Computed properties of Ti3Fe2Al (P4/mmm)

The starting structure is a calculated one from the Alexandria database (agm005772435).

r2SCAN: meta-GGA DFT (VASP), gave the structure
PBEsol: plane-wave DFT (VASP), relaxed for itself
SevenNet-l3i5: machine-learned potential, relaxed for itself
TPSS: meta-GGA DFT (VASP), at the r2SCAN geometry

Computing times, on virtual CPUs of a shared Intel Xeon server
Method | k-points | One run
r2SCAN (VASP) | 13×13×4 | 4.1 min on 1 CPU
PBEsol (VASP) | 13×13×4 | 93 s on 1 CPU
r2SCAN+SOC (VASP) | 13×13×4 | 4.6 min on 6 CPUs
TPSS (VASP) | 13×13×4 | 4.3 min on 1 CPU
r2SCAN-L (VASP) | 13×13×4 | 74 s on 2 CPUs
SevenNet-l3i5 | n/a | under 1 s on 1 CPU
One run is the wall time to compute the 6-atom cell from scratch, at fixed geometry with those k-points, plus any analysis of its bands, orbitals and charges, which differs between methods.

The properties listed below are for a state with no moment on Fe. The density of states is a broadened average over interpolated bands, and can be 20% or more from the value at the Fermi level itself.

The crystal is tetragonal (P4/mmm). Its primitive cell in fractional coordinates:
a, b, c = 2.94, 2.94, 9.571 Å; α, β, γ = 90°, 90°, 90°
Al 0.5 0.5 0.5
Ti 0 0 0
Ti 0 0 0.3066
Ti 0 0 0.6934
Fe 0.5 0.5 0.1537
Fe 0.5 0.5 0.8463

At 0 K, PBEsol finds no imaginary vibration at the zone centre.

Formation energy (eV/atom): r2SCAN gives −0.247, PBEsol gives −0.409, SevenNet-l3i5 gives −0.401
Volume per atom (Å³): r2SCAN gives 13.79, PBEsol gives 13.50, SevenNet-l3i5 gives 14.07
Bulk modulus (GPa): r2SCAN gives 164, PBEsol gives 163, SevenNet-l3i5 gives 146
Density of states at E_F (states/eV per atom): r2SCAN gives 0.59, PBEsol gives 0.71, TPSS gives 0.67
Shear modulus (GPa): r2SCAN gives 87, PBEsol gives 75, SevenNet-l3i5 gives 36
Debye temperature from elasticity (K): r2SCAN gives 541, PBEsol gives 504, SevenNet-l3i5 gives 354
Highest phonon at Γ (cm⁻¹): PBEsol gives 356, SevenNet-l3i5 gives 261

It has no band gap in r2SCAN, and the states at the Fermi level are mainly Ti d and Fe d.